Relaxed structures: WMo5

Biaxial strain was applied to WMo5 in the (100) plane. Positive strain is tensile. Indices refer to the conventional cell of the ordered crystal (C2/m). On the cubic axes of the simpler crystal in which Mo and W aren't told apart, (100) is of the type {211}. The atoms and the rest of the lattice relaxed, so that the only stress is the imposed one.

WMo5 (C2/m), relaxed in LAK (VASP):
{"group": "C2/m", "cell": {"a": 9.579, "b": 4.523, "c": 5.533, "beta": 125.25}, "sites": [["Mo", "2c", 0, 0, 0.5], ["Mo", "4i", 0.1666, 0.5, 0.3334], ["Mo", "4i", 0.1666, 0.5, 0.834], ["W", "2a", 0, 0, 0]]}

WMo5 (C2/m), +1% biaxial strain in the (100) plane, relaxed in r2SCAN (VASP):
{"group": "C2/m", "cell": {"a": 9.43, "b": 4.513, "c": 5.521, "beta": 125.61}, "sites": [["Mo", "2c", 0, 0, 0.5], ["Mo", "4i", 0.1663, 0.5, 0.8338], ["Mo", "4i", 0.167, 0.5, 0.3339], ["W", "2a", 0, 0, 0]]}

WMo5 (C2/m), +1% biaxial strain in the (100) plane, relaxed in PBEsol (VASP):
{"group": "C2/m", "cell": {"a": 9.369, "b": 4.478, "c": 5.485, "beta": 125.66}, "sites": [["Mo", "2c", 0, 0, 0.5], ["Mo", "4i", 0.1663, 0.5, 0.8338], ["Mo", "4i", 0.167, 0.5, 0.3339], ["W", "2a", 0, 0, 0]]}

WMo5 (C2/m), +2% biaxial strain in the (100) plane, relaxed in r2SCAN (VASP):
{"group": "C2/m", "cell": {"a": 9.399, "b": 4.558, "c": 5.576, "beta": 126.01}, "sites": [["Mo", "2c", 0, 0, 0.5], ["Mo", "4i", 0.1662, 0.5, 0.8338], ["Mo", "4i", 0.1671, 0.5, 0.3338], ["W", "2a", 0, 0, 0]]}

WMo5 (C2/m), +2% biaxial strain in the (100) plane, relaxed in PBEsol (VASP):
{"group": "C2/m", "cell": {"a": 9.336, "b": 4.523, "c": 5.539, "beta": 126.07}, "sites": [["Mo", "2c", 0, 0, 0.5], ["Mo", "4i", 0.1662, 0.5, 0.8337], ["Mo", "4i", 0.1671, 0.5, 0.3337], ["W", "2a", 0, 0, 0]]}

WMo5 (C2/m), +3% biaxial strain in the (100) plane, relaxed in r2SCAN (VASP):
{"group": "C2/m", "cell": {"a": 9.377, "b": 4.603, "c": 5.631, "beta": 126.45}, "sites": [["Mo", "2c", 0, 0, 0.5], ["Mo", "4i", 0.1661, 0.5, 0.8337], ["Mo", "4i", 0.1671, 0.5, 0.3336], ["W", "2a", 0, 0, 0]]}

WMo5 (C2/m), +3% biaxial strain in the (100) plane, relaxed in PBEsol (VASP):
{"group": "C2/m", "cell": {"a": 9.313, "b": 4.567, "c": 5.594, "beta": 126.51}, "sites": [["Mo", "2c", 0, 0, 0.5], ["Mo", "4i", 0.1661, 0.5, 0.8337], ["Mo", "4i", 0.1671, 0.5, 0.3336], ["W", "2a", 0, 0, 0]]}

WMo5 (C2/m), +3% biaxial strain in the (100) plane, relaxed in LAK (VASP):
{"group": "C2/m", "cell": {"a": 9.496, "b": 4.659, "c": 5.699, "beta": 126.47}, "sites": [["Mo", "2c", 0, 0, 0.5], ["Mo", "4i", 0.1666, 0.5, 0.8336], ["Mo", "4i", 0.1669, 0.5, 0.3329], ["W", "2a", 0, 0, 0]]}

WMo5 (C2/m), +3% biaxial strain in the (100) plane, other dimensions held, relaxed in r2SCAN (VASP):
{"group": "C2/m", "cell": {"a": 9.563, "b": 4.603, "c": 5.631, "beta": 126.04}, "sites": [["Mo", "2c", 0, 0, 0.5], ["Mo", "4i", 0.1664, 0.5, 0.8339], ["Mo", "4i", 0.1669, 0.5, 0.3336], ["W", "2a", 0, 0, 0]]}

WMo5 (C2/m), +3% biaxial strain in the (100) plane, other dimensions held, relaxed in PBEsol (VASP):
{"group": "C2/m", "cell": {"a": 9.501, "b": 4.567, "c": 5.594, "beta": 126.06}, "sites": [["Mo", "2c", 0, 0, 0.5], ["Mo", "4i", 0.1664, 0.5, 0.8338], ["Mo", "4i", 0.1669, 0.5, 0.3335], ["W", "2a", 0, 0, 0]]}
